Monoclinic AlInGaSe2S from first principles

AlInGaSe2S was modelled from In2GaSe2S (Cm; itself made from InSe by substitution) by replacing 50% of the In by Al in an ordered pattern.

We optimised the atoms and lattice with plane-wave PBE+D3(BJ) in VASP, keeping the symmetry. We then ran the hybrid HSE06@PBE (GPAW) on the result. For comparison we relaxed it with the machine-learned potential PET-OMat-S+D3(BJ).

Computing times, on virtual CPUs of a shared server
Method | k-points | One run
PBE+D3(BJ) (VASP) | 6×3×6 | not given
r2SCAN+D3(BJ) (GPAW) | 6×3×6 | 24 min on 8 CPUs
HSE06@PBE (GPAW) | 4×2×4 | 12 min on 4 CPUs
PET-OMat-S+D3(BJ) | n/a | under 1 s on 1 CPU
One run is the wall time to compute the 12-atom cell from scratch, at fixed geometry with those k-points, plus any analysis of its bands, orbitals and charges, which differs between methods.

The formation energy's elemental references include the S8 molecule.

data_AlInGaSe2S
_symmetry_space_group_name_H-M 'Cm'
_symmetry_Int_Tables_number 8
_cell_length_a 19.495
_cell_length_b 3.764
_cell_length_c 9.214
_cell_angle_alpha 90
_cell_angle_beta 117.7
_cell_angle_gamma 90
loop_
_atom_site_label
_atom_site_fract_x
_atom_site_fract_y
_atom_site_fract_z
S1 0.5566 0 0.6366
S2 0.2129 0 0.9717
Ga1 0.7388 0 0.1518
Ga2 0.6703 0 0.32
Se1 0.4071 0 0.9737
Se2 0.0847 0 0.2973
Se3 0.7435 0 0.6256
Se4 0.8814 0 0.2804
Al1 0.0824 0 0.8005
In1 0.0024 0 0.9689
In2 0.4043 0 0.5016
Al2 0.331 0 0.6835

At 0 K, PET-OMat-S+D3(BJ) finds no imaginary vibration in a supercell of 48 atoms. Its PBE+D3(BJ) energy of mixing from In2GaSe2S and Al2GaSe2S in the Cm structure is −19 meV/atom.

Method | Band gap (eV) | Formation energy (eV/atom) | Volume per atom (Å³) | Bulk modulus (GPa)
PBE+D3(BJ) | 1.19 | −0.627 | 24.95 | n/a
HSE06@PBE | 1.90 | n/a | n/a | n/a
PET-OMat-S+D3(BJ) | n/a | −0.631 | 24.99 | 27

In PBE+D3(BJ) the gap is direct; the valence edge is mainly Se p and S p.